Relaxed structures: SnPtS2Te2

One point defect at a time was put into SnPtS2Te2: Sn-on-S antisite (next to 1 Pt and 2 Sn); S interstitial; Te interstitial. The perfect cell has 24 atoms. Its lattice was held, and the atoms relaxed.

SnPtS2Te2 (Pm), relaxed in r2SCAN+D3(BJ):
{"group": "Pm", "cell": {"a": 5.801, "b": 3.848, "c": 6.585, "beta": 91.21}, "sites": [["Pt", "1a", 0.0081, 0, 0.0004], ["S", "1a", 0.2554, 0, 0.3151], ["S", "1b", 0.2265, 0.5, 0.858], ["Sn", "1b", 0.036, 0.5, 0.5036], ["Te", "1a", 0.7247, 0, 0.6773], ["Te", "1b", 0.7493, 0.5, 0.1456]]}

SnPtS2Te2 (Pm), relaxed in rVV10:
{"group": "Pm", "cell": {"a": 5.581, "b": 3.964, "c": 6.793, "beta": 90.85}, "sites": [["Pt", "1a", 0.0088, 0, 0.0012], ["S", "1a", 0.2707, 0, 0.3109], ["S", "1b", 0.2383, 0.5, 0.8586], ["Sn", "1b", 0.0354, 0.5, 0.5033], ["Te", "1a", 0.7117, 0, 0.6807], ["Te", "1b", 0.7351, 0.5, 0.1453]]}

A neutral Sn-on-S antisite (next to 1 Pt and 2 Sn) in SnPtS2Te2 (Pm), 24-atom cell, relaxed in r2SCAN+D3(BJ):
24
Lattice="-5.7289 0 -6.5262 5.8734 0 -6.6435 5.8012 -7.6961 -0.0587" pbc="T T T"
Te 4.555 -5.865 -12.246
S 1.58 -3.974 -11.13
Sn 6.203 -5.703 -9.866
Sn 0.402 -1.993 -9.807
Te 4.31 -3.859 -8.739
Te -1.52 0 -8.723
S 1.412 -5.778 -7.603
S 7.149 -5.759 -7.468
S 1.348 -1.937 -7.409
Pt 0.104 -3.866 -6.569
Pt 5.905 -3.83 -6.627
Pt -5.579 0 -6.612
Pt 0.032 0 -6.559
Te 4.302 -5.771 -5.675
Te 4.482 -1.831 -5.661
Te -1.499 -1.925 -5.616
S 1.508 -3.722 -4.545
Sn -3.824 0 -4.503
S 1.432 0 -4.505
Sn 5.984 -5.801 -3.346
Sn 0.182 -1.895 -3.287
Te 4.238 -3.838 -2.154
Te -1.779 0 -2.196
S 1.34 -1.918 -1.018

A neutral Sn-on-S antisite (next to 1 Pt and 2 Sn) in SnPtS2Te2 (Pm), 24-atom cell, relaxed in rVV10:
24
Lattice="-5.5314 0 -6.7502 5.6298 0 -6.8355 5.5806 -7.929 -0.0427" pbc="T T T"
Te 4.231 -6.009 -12.628
S 1.588 -4.064 -11.506
Sn 5.865 -5.872 -10.136
Sn 0.284 -2.057 -10.093
Te 4.05 -3.938 -8.971
Te -1.595 0 -8.954
S 1.398 -5.983 -7.817
S 6.937 -5.928 -7.701
S 1.356 -2.001 -7.658
Pt 0.105 -3.994 -6.773
Pt 5.686 -3.935 -6.816
Pt -5.448 0 -6.841
Pt 0.038 0 -6.763
Te 4.088 -5.94 -5.832
Te -1.492 -1.989 -5.79
Te 4.182 -1.92 -5.835
S 1.538 -3.865 -4.713
Sn -3.721 0 -4.687
S 1.489 0 -4.69
Sn 5.798 -5.972 -3.451
Sn 0.217 -1.957 -3.408
Te -1.746 0 -2.269
Te 4.001 -3.991 -2.178
S 1.348 -1.946 -1.024

A neutral S interstitial in SnPtS2Te2 (Pm), 24-atom cell, relaxed in r2SCAN+D3(BJ):
25
Lattice="-5.7289 0 -6.5262 5.8734 0 -6.6435 5.8012 -7.6961 -0.0587" pbc="T T T"
Te 4.478 -5.826 -12.237
S 1.575 -4.079 -11.089
S 2.333 -1.135 -10.479
Sn 6.068 -5.654 -9.863
Sn 0.201 -2.202 -9.734
Te -1.375 -0.043 -8.752
Te 4.275 -3.812 -8.708
S 1.435 -5.787 -7.647
S 7.232 -5.785 -7.597
S 1.379 -2.035 -7.445
Pt 0.234 -7.634 -6.611
Pt 0.141 -3.91 -6.552
Pt 5.999 -3.859 -6.642
Pt 0.154 -0.038 -6.594
Te 4.431 -5.752 -5.769
Te -1.352 -1.985 -5.656
Te 4.559 -1.888 -5.651
S 1.741 -7.126 -4.783
S 1.536 -3.806 -4.497
S 1.524 -0.051 -4.533
Sn 5.999 -5.899 -3.371
Sn 0.26 -1.911 -3.26
Te 4.141 -3.996 -2.078
Te -1.57 -0.05 -1.981
S 1.415 -1.875 -0.977

A neutral S interstitial in SnPtS2Te2 (Pm), 24-atom cell, relaxed in rVV10:
25
Lattice="-5.5314 0 -6.7502 5.6298 0 -6.8355 5.5806 -7.929 -0.0427" pbc="T T T"
Te 4.201 -6.003 -12.62
S 1.559 -4.17 -11.471
S 2.22 -1.177 -10.744
Sn 5.758 -5.809 -10.149
Sn 0.008 -2.249 -10.036
Te 4.006 -3.883 -8.952
Te -1.48 -0.015 -8.99
S 1.449 -5.961 -7.866
S 6.973 -5.966 -7.821
S 1.32 -2.096 -7.711
Pt 0.243 -7.866 -6.812
Pt 0.126 -4.038 -6.763
Pt 5.769 -3.973 -6.833
Pt 0.112 -0.045 -6.803
Te 4.192 -5.913 -5.925
Te 4.286 -1.95 -5.858
Te -1.372 -2.067 -5.826
S 1.717 -7.373 -4.892
S 1.563 -3.948 -4.674
S 1.562 -0.052 -4.738
Sn 5.824 -6.069 -3.477
Sn 0.305 -1.969 -3.377
Te 3.878 -4.182 -2.104
Te -1.529 -0.041 -2.031
S 1.466 -1.932 -0.999

A neutral Te interstitial in SnPtS2Te2 (Pm), 24-atom cell, relaxed in r2SCAN+D3(BJ):
25
Lattice="-5.7289 0 -6.5262 5.8734 0 -6.6435 5.8012 -7.6961 -0.0587" pbc="T T T"
Te 4.377 -5.687 -12.322
S 1.561 -3.881 -11.213
S 1.561 -0.065 -11.213
Sn 6.164 -5.793 -10.059
Sn 0.335 -1.973 -9.987
Te -1.541 -0.003 -8.852
Te 4.023 -4.179 -8.607
S 7.153 -5.707 -7.693
S 1.455 -1.973 -7.708
S 1.351 -5.935 -7.634
Pt 0.134 -3.935 -6.782
Pt 0.134 -0.011 -6.782
Pt 5.767 -3.941 -6.646
Pt 5.767 -0.005 -6.646
Te -1.548 -1.973 -6.345
Te 4.305 -5.956 -5.737
Te 4.24 -1.973 -5.689
S 7.367 -7.547 -4.866
S 1.566 -4.095 -4.807
Sn 6.092 -5.849 -3.474
Te -1.158 -1.973 -3.457
Sn 1.911 -1.973 -3.279
Te 4.188 -3.944 -2.326
Te 3.95 -7.464 -2.022
S 1.091 -1.973 -0.772

A neutral Te interstitial in SnPtS2Te2 (Pm), 24-atom cell, relaxed in rVV10:
25
Lattice="-5.5314 0 -6.7502 5.6298 0 -6.8355 5.5806 -7.929 -0.0427" pbc="T T T"
Te 4.095 -5.87 -12.673
S 1.531 -3.971 -11.643
S 1.531 -0.094 -11.643
Sn 5.949 -5.981 -10.382
Sn 0.303 -2.033 -10.301
Te 4.032 -7.897 -9.134
Te 3.769 -4.353 -8.901
S 6.907 -5.883 -7.883
S 1.465 -2.033 -7.937
S 1.326 -6.112 -7.84
Pt 0.132 -4.066 -6.963
Pt 0.132 0.001 -6.963
Pt 5.485 -4.058 -6.842
Pt 5.485 -0.008 -6.842
Te -1.53 -2.033 -6.447
Te 4.046 -6.125 -5.881
Te 3.963 -2.033 -5.856
S 7.183 -7.779 -5.044
S 1.602 -4.216 -5.001
Sn 5.9 -6.014 -3.589
Te -1.19 -2.033 -3.556
Sn 1.816 -2.033 -3.377
Te 3.982 -4.097 -2.341
Te 3.72 -7.642 -2.108
S 1.016 -2.033 -0.814
